Relaxed structures: CuI

In CuI, every Cu atom was replaced by Li, Ag or Au. Each began in the structure of CuI, and the atoms and the lattice relaxed within its symmetry.

CuI (P-3m1), relaxed in rVV10 (Quantum ESPRESSO) (doubtful: two programs disagree under rVV10):
{"group": "P-3m1", "cell": {"a": 4.159, "c": 7.187}, "sites": [["Cu", "2d", "1/3", "2/3", 0.0942], ["I", "2d", "1/3", "2/3", 0.728]]}

CuI (P-3m1), relaxed in PBEsol+D3(BJ) (GPAW):
{"group": "P-3m1", "cell": {"a": 4.003, "c": 6.893}, "sites": [["Cu", "2d", "1/3", "2/3", 0.0949], ["I", "2d", "1/3", "2/3", 0.7219]]}

CuI (P-3m1), relaxed in vdW-DF3-opt1 (Quantum ESPRESSO):
{"group": "P-3m1", "cell": {"a": 4.063, "c": 7.109}, "sites": [["Cu", "2d", "1/3", "2/3", 0.0926], ["I", "2d", "1/3", "2/3", 0.7303]]}

CuI (P-3m1), relaxed in r2SCAN+rVV10 (our DFT code):
{"group": "P-3m1", "cell": {"a": 4.095, "c": 7.211}, "sites": [["Cu", "2d", "1/3", "2/3", 0.0927], ["I", "2d", "1/3", "2/3", 0.7355]]}

LiI (P-3m1), relaxed in HSE06+D3 (VASP):
{"group": "P-3m1", "cell": {"a": 4.609, "c": 7.076}, "sites": [["I", "2d", "1/3", "2/3", 0.7565], ["Li", "2d", "1/3", "2/3", 0.1543]]}

LiI (P-3m1), relaxed in rVV10 (Quantum ESPRESSO):
{"group": "P-3m1", "cell": {"a": 4.644, "c": 6.833}, "sites": [["I", "2d", "1/3", "2/3", 0.7457], ["Li", "2d", "1/3", "2/3", 0.164]]}

LiI (P-3m1), relaxed in r2SCAN+D3(BJ) (our DFT code):
{"group": "P-3m1", "cell": {"a": 4.622, "c": 6.897}, "sites": [["I", "2d", "1/3", "2/3", 0.7502], ["Li", "2d", "1/3", "2/3", 0.1602]]}

LiI (P-3m1), relaxed in vdW-DF3-opt1 (Quantum ESPRESSO):
{"group": "P-3m1", "cell": {"a": 4.619, "c": 6.789}, "sites": [["I", "2d", "1/3", "2/3", 0.7472], ["Li", "2d", "1/3", "2/3", 0.1633]]}

LiI (P-3m1), relaxed in r2SCAN+rVV10 (our DFT code):
{"group": "P-3m1", "cell": {"a": 4.635, "c": 6.887}, "sites": [["I", "2d", "1/3", "2/3", 0.7498], ["Li", "2d", "1/3", "2/3", 0.1613]]}

AgI (P-3m1), relaxed in HSE06+D3 (VASP):
{"group": "P-3m1", "cell": {"a": 4.556, "c": 7.465}, "sites": [["Ag", "2d", "1/3", "2/3", 0.1182], ["I", "2d", "1/3", "2/3", 0.7293]]}

AgI (P-3m1), relaxed in rVV10 (Quantum ESPRESSO):
{"group": "P-3m1", "cell": {"a": 4.514, "c": 7.435}, "sites": [["Ag", "2d", "1/3", "2/3", 0.1072], ["I", "2d", "1/3", "2/3", 0.7125]]}

AgI (P-3m1), relaxed in r2SCAN+D3(BJ) (our DFT code):
{"group": "P-3m1", "cell": {"a": 4.454, "c": 7.47}, "sites": [["Ag", "2d", "1/3", "2/3", 0.1034], ["I", "2d", "1/3", "2/3", 0.7197]]}

AgI (P-3m1), relaxed in vdW-DF3-opt1 (Quantum ESPRESSO):
{"group": "P-3m1", "cell": {"a": 4.411, "c": 7.406}, "sites": [["Ag", "2d", "1/3", "2/3", 0.1021], ["I", "2d", "1/3", "2/3", 0.7163]]}

AgI (P-3m1), relaxed in r2SCAN+rVV10 (our DFT code):
{"group": "P-3m1", "cell": {"a": 4.439, "c": 7.472}, "sites": [["Ag", "2d", "1/3", "2/3", 0.1019], ["I", "2d", "1/3", "2/3", 0.7189]]}

AgI (P-3m1), relaxed in PBEsol+D3(BJ) (SIESTA):
{"group": "P-3m1", "cell": {"a": 4.317, "c": 7.187}, "sites": [["Ag", "2d", "1/3", "2/3", 0.1038], ["I", "2d", "1/3", "2/3", 0.7042]]}

AuI (P-3m1), unstable to distortion according to a learned potential, relaxed in HSE06+D3 (VASP):
{"group": "P-3m1", "cell": {"a": 4.361, "c": 7.513}, "sites": [["Au", "2d", "1/3", "2/3", 0.0946], ["I", "2d", "1/3", "2/3", 0.7159]]}

AuI (P-3m1), unstable to distortion according to a learned potential, relaxed in rVV10 (Quantum ESPRESSO):
{"group": "P-3m1", "cell": {"a": 4.383, "c": 7.565}, "sites": [["Au", "2d", "1/3", "2/3", 0.0905], ["I", "2d", "1/3", "2/3", 0.7004]]}

AuI (P-3m1), unstable to distortion according to a learned potential, relaxed in r2SCAN+D3(BJ) (our DFT code):
{"group": "P-3m1", "cell": {"a": 4.332, "c": 7.55}, "sites": [["Au", "2d", "1/3", "2/3", 0.0861], ["I", "2d", "1/3", "2/3", 0.7089]]}

AuI (P-3m1), unstable to distortion according to a learned potential, relaxed in PBEsol+D3(BJ) (GPAW):
{"group": "P-3m1", "cell": {"a": 4.235, "c": 7.204}, "sites": [["Au", "2d", "1/3", "2/3", 0.0965], ["I", "2d", "1/3", "2/3", 0.6954]]}

AuI (P-3m1), unstable to distortion according to a learned potential, relaxed in vdW-DF3-opt1 (Quantum ESPRESSO):
{"group": "P-3m1", "cell": {"a": 4.31, "c": 7.469}, "sites": [["Au", "2d", "1/3", "2/3", 0.0891], ["I", "2d", "1/3", "2/3", 0.7048]]}

AuI (P-3m1), unstable to distortion according to a learned potential, relaxed in r2SCAN+rVV10 (our DFT code):
{"group": "P-3m1", "cell": {"a": 4.32, "c": 7.552}, "sites": [["Au", "2d", "1/3", "2/3", 0.0857], ["I", "2d", "1/3", "2/3", 0.7084]]}
